Relaxed structures: Sn3GeS8

A uniaxial stress strained a sheet of Sn3GeS8 along a shortest lattice vector. Positive strain is tensile. The atoms and the rest of the lattice relaxed, so that the only stress is the imposed one.

A sheet of Sn3GeS8, relaxed in PBEsol (GPAW):
12
Lattice="3.5808 0 0 0 12.4099 0 0 0 16.0784" pbc="T T F"
S 0 4.122 6.524
S 1.79 0.909 6.618
S 1.79 7.283 6.569
S 0 10.462 6.629
Ge 0 0 8.039
Sn 1.79 3.044 7.992
Sn 0 6.205 8.039
Sn 1.79 9.366 8.086
S 0 1.948 9.449
S 1.79 5.127 9.51
S 1.79 11.501 9.46
S 0 8.288 9.554

A sheet of Sn3GeS8, relaxed in PBEsol+D3(BJ) (VASP):
12
Lattice="3.5592 0 0 0 12.3365 0 0 0 16.0784" pbc="T T F"
S 0 4.098 6.518
S 1.78 0.905 6.614
S 1.78 7.238 6.558
S 0 10.398 6.619
Ge 0 0 8.039
Sn 1.78 3.029 7.997
Sn 0 6.168 8.039
Sn 1.78 9.308 8.081
S 0 1.938 9.46
S 1.78 5.098 9.52
S 1.78 11.431 9.465
S 0 8.238 9.56

A sheet of Sn3GeS8, relaxed in r2SCAN (VASP):
12
Lattice="3.6054 0 0 0 12.4901 0 0 0 16.0784" pbc="T T F"
S 0 4.149 6.534
S 1.803 0.919 6.628
S 1.803 7.33 6.582
S 0 10.527 6.645
Ge 0 0 8.039
Sn 1.803 3.064 7.989
Sn 0 6.245 8.039
Sn 1.803 9.426 8.09
S 0 1.963 9.434
S 1.803 5.16 9.496
S 0 8.341 9.544
S 1.803 11.571 9.451

A sheet of Sn3GeS8, relaxed in PBE (CP2K):
12
Lattice="3.666 0 0 0 12.6985 0 0 0 16.0784" pbc="T T F"
S 0 4.217 6.499
S 1.833 0.925 6.596
S 1.833 7.457 6.554
S 0 10.711 6.621
Ge 0 0 8.039
Sn 1.833 3.109 7.98
Sn 0 6.349 8.039
Sn 1.833 9.59 8.098
S 0 1.988 9.458
S 1.833 5.242 9.525
S 1.833 11.773 9.483
S 0 8.482 9.58

A sheet of Sn3GeS8, +1% uniaxial strain along a shortest lattice vector, relaxed in PBEsol (GPAW):
12
Lattice="3.6165 0 0 0 12.379 0 0 0 16.0784" pbc="T T F"
S 0 4.111 6.526
S 1.808 0.904 6.619
S 1.808 7.265 6.575
S 0 10.434 6.638
Ge 0 0 8.039
Sn 1.808 3.036 7.988
Sn 0 6.189 8.039
Sn 1.808 9.343 8.091
S 0 1.945 9.441
S 1.808 5.114 9.503
S 1.808 11.475 9.459
S 0 8.268 9.552

A sheet of Sn3GeS8, +1% uniaxial strain along a shortest lattice vector, relaxed in r2SCAN (VASP):
12
Lattice="3.6415 0 0 0 12.4576 0 0 0 16.0784" pbc="T T F"
S 0 4.139 6.535
S 1.821 0.916 6.628
S 1.821 7.313 6.589
S 0 10.499 6.654
Ge 0 0 8.039
Sn 1.821 3.056 7.983
Sn 0 6.229 8.039
Sn 1.821 9.402 8.096
S 0 1.958 9.425
S 1.821 5.144 9.489
S 0 8.318 9.543
S 1.821 11.542 9.451

A sheet of Sn3GeS8, +1% uniaxial strain along a shortest lattice vector, relaxed in PBE (CP2K):
12
Lattice="3.7027 0 0 0 12.6674 0 0 0 16.0784" pbc="T T F"
S 0 4.208 6.5
S 1.851 0.923 6.596
S 1.851 7.441 6.56
S 0 10.685 6.629
Ge 0 0 8.039
Sn 1.851 3.101 7.975
Sn 0 6.334 8.039
Sn 1.851 9.567 8.104
S 0 1.982 9.45
S 1.851 5.226 9.518
S 1.851 11.745 9.483
S 0 8.46 9.578

A sheet of Sn3GeS8, +2% uniaxial strain along a shortest lattice vector, relaxed in PBEsol (GPAW):
12
Lattice="3.6523 0 0 0 12.3476 0 0 0 16.0784" pbc="T T F"
S 0 4.101 6.528
S 1.826 0.9 6.621
S 1.826 7.247 6.582
S 0 10.407 6.646
Ge 0 0 8.039
Sn 1.826 3.028 7.983
Sn 0 6.174 8.039
Sn 1.826 9.32 8.095
S 0 1.941 9.433
S 1.826 5.1 9.497
S 1.826 11.447 9.458
S 0 8.247 9.55

A sheet of Sn3GeS8, +2% uniaxial strain along a shortest lattice vector, relaxed in r2SCAN (VASP):
12
Lattice="3.6775 0 0 0 12.4246 0 0 0 16.0784" pbc="T T F"
S 0 4.13 6.537
S 1.839 0.913 6.628
S 1.839 7.296 6.596
S 0 10.472 6.663
Ge 0 0 8.039
Sn 1.839 3.047 7.977
Sn 0 6.212 8.039
Sn 1.839 9.377 8.101
S 0 1.953 9.416
S 1.839 5.128 9.483
S 0 8.295 9.542
S 1.839 11.511 9.451

A sheet of Sn3GeS8, +2% uniaxial strain along a shortest lattice vector, relaxed in PBE (CP2K):
12
Lattice="3.7394 0 0 0 12.6358 0 0 0 16.0784" pbc="T T F"
S 0 4.199 6.502
S 1.87 0.92 6.596
S 1.87 7.425 6.566
S 0 10.66 6.637
Ge 0 0 8.039
Sn 1.87 3.092 7.969
Sn 0 6.318 8.039
Sn 1.87 9.543 8.109
S 0 1.976 9.442
S 1.87 5.211 9.512
S 1.87 11.715 9.483
S 0 8.437 9.577

A sheet of Sn3GeS8, +3% uniaxial strain along a shortest lattice vector, relaxed in PBEsol (GPAW):
12
Lattice="3.6881 0 0 0 12.316 0 0 0 16.0784" pbc="T T F"
S 0 4.091 6.531
S 1.844 0.897 6.622
S 1.844 7.23 6.588
S 0 10.38 6.653
Ge 0 0 8.039
Sn 1.844 3.02 7.979
Sn 0 6.158 8.039
Sn 1.844 9.296 8.1
S 0 1.936 9.425
S 1.844 5.086 9.491
S 0 8.225 9.548
S 1.844 11.419 9.457

A sheet of Sn3GeS8, +3% uniaxial strain along a shortest lattice vector, relaxed in PBEsol+D3(BJ) (VASP):
12
Lattice="3.6658 0 0 0 12.2427 0 0 0 16.0784" pbc="T T F"
S 0 4.066 6.524
S 1.833 0.891 6.617
S 1.833 7.184 6.578
S 0 10.315 6.643
Ge 0 0 8.039
Sn 1.833 3.004 7.982
Sn 0 6.121 8.039
Sn 1.833 9.239 8.096
S 0 1.928 9.435
S 1.833 5.059 9.5
S 1.833 11.352 9.462
S 0 8.177 9.554

A sheet of Sn3GeS8, +3% uniaxial strain along a shortest lattice vector, relaxed in r2SCAN (VASP):
12
Lattice="3.7136 0 0 0 12.3918 0 0 0 16.0784" pbc="T T F"
S 0 4.12 6.54
S 1.857 0.911 6.629
S 1.857 7.279 6.601
S 0 10.446 6.67
Ge 0 0 8.039
Sn 1.857 3.039 7.974
Sn 0 6.196 8.039
Sn 1.857 9.353 8.104
S 0 1.946 9.409
S 1.857 11.48 9.45
S 1.857 5.113 9.477
S 0 8.271 9.538

A sheet of Sn3GeS8, +3% uniaxial strain along a shortest lattice vector, relaxed in PBE (CP2K):
12
Lattice="3.776 0 0 0 12.6039 0 0 0 16.0784" pbc="T T F"
S 0 4.191 6.503
S 1.888 0.918 6.596
S 1.888 7.409 6.572
S 0 10.634 6.644
Ge 0 0 8.039
Sn 1.888 3.084 7.965
Sn 0 6.302 8.039
Sn 1.888 9.52 8.114
S 0 1.97 9.434
S 1.888 5.194 9.506
S 1.888 11.686 9.482
S 0 8.413 9.575

A sheet of Sn3GeS8, +3% uniaxial strain along a shortest lattice vector, other dimensions held, relaxed in PBEsol (GPAW):
12
Lattice="3.6881 0 0 0 12.41 0 0 0 16.0784" pbc="T T F"
S 0 4.122 6.538
S 1.844 0.906 6.627
S 1.844 7.286 6.592
S 0 10.462 6.656
Ge 0 0 8.039
Sn 1.844 3.042 7.981
Sn 0 6.205 8.039
Sn 1.844 9.368 8.097
S 0 1.948 9.423
S 1.844 5.124 9.486
S 0 8.288 9.54
S 1.844 11.504 9.452

A sheet of Sn3GeS8, +3% uniaxial strain along a shortest lattice vector, other dimensions held, relaxed in r2SCAN (VASP):
12
Lattice="3.7136 0 0 0 12.4903 0 0 0 16.0784" pbc="T T F"
S 0 4.152 6.547
S 1.857 0.92 6.634
S 1.857 7.336 6.606
S 0 10.531 6.671
Ge 0 0 8.039
Sn 1.857 3.062 7.977
Sn 0 6.245 8.039
Sn 1.857 9.429 8.102
S 0 1.96 9.407
S 1.857 11.57 9.445
S 1.857 5.154 9.473
S 0 8.339 9.531

A sheet of Sn3GeS8, +3% uniaxial strain along a shortest lattice vector, other dimensions held, relaxed in PBE (CP2K):
12
Lattice="3.776 0 0 0 12.6987 0 0 0 16.0784" pbc="T T F"
S 0 4.22 6.51
S 1.888 0.927 6.601
S 1.888 7.464 6.576
S 0 10.716 6.646
Ge 0 0 8.039
Sn 1.888 3.106 7.968
Sn 0 6.349 8.039
Sn 1.888 9.593 8.111
S 0 1.982 9.433
S 1.888 5.235 9.502
S 1.888 11.772 9.478
S 0 8.478 9.568
